Computed properties of BiScH6 (Fm-3m)

This crystal was derived from BiAlH6 (R-3; itself made from AlH3 by substitution) by replacing Al by Sc.

Method
The geometry is from PBEsol (VASP, 520 eV cutoff) under symmetry constraints. Single-point runs followed with SCAN (VASP). Values from the machine-learned potential PET-OMAD-S follow a separate relaxation.

Computing times, on virtual CPUs of a shared server
Method | k-points | One run
PBEsol (VASP) | 8×8×8 | 76 s on 1 CPU
SCAN (VASP) | 8×8×8 | 5.3 min on 1 CPU
PET-OMAD-S | n/a | under 1 s on 1 CPU
One run is the wall time to compute the 8-atom cell from scratch, at fixed geometry with those k-points, plus any analysis of its bands, orbitals and charges, which differs between methods.

A machine-learned potential finds that this structure, once disturbed, distorts and gains at least 142 meV per atom. Spin-orbit coupling is left out of the properties listed below, though the crystal holds Bi.

Structure
The crystal is cubic, Fm-3m (No. 225), with a = 8.101 Å. Its sites are H 24e (0, 0, 0.257); Sc 4b (0, 0, 1/2); Bi 4a (0, 0, 0). Sc has 6 H at 1.97 Å; Bi has 6 H at 2.08 Å.

Properties
Property | PBEsol | PET-OMAD-S | SCAN
Band gap (eV) | 1.59 | n/a | 2.06
Formation energy (eV/atom) | 0.227 | 0.245 | n/a
Volume per atom (Å³) | 16.61 | 16.72 | n/a
Bulk modulus (GPa) | 39 | 37 | n/a
Harmonic-mean electron mass (m_e) | 1.380 | n/a | 1.241
Harmonic-mean hole mass (m_e) | 0.49 | n/a | 0.48
Shear modulus (GPa) | 15 | 16 | n/a
Highest TO phonon at Γ (cm⁻¹) | 1658 | 1593 | n/a

In PBEsol the gap is indirect; the valence edge is mainly H s and Bi s; the conduction edge is mainly Sc d.

Stability
At 0 K, PBEsol finds it unstable, with imaginary vibration at the zone centre (down to 95i cm⁻¹). In PBEsol it is unstable against its elements.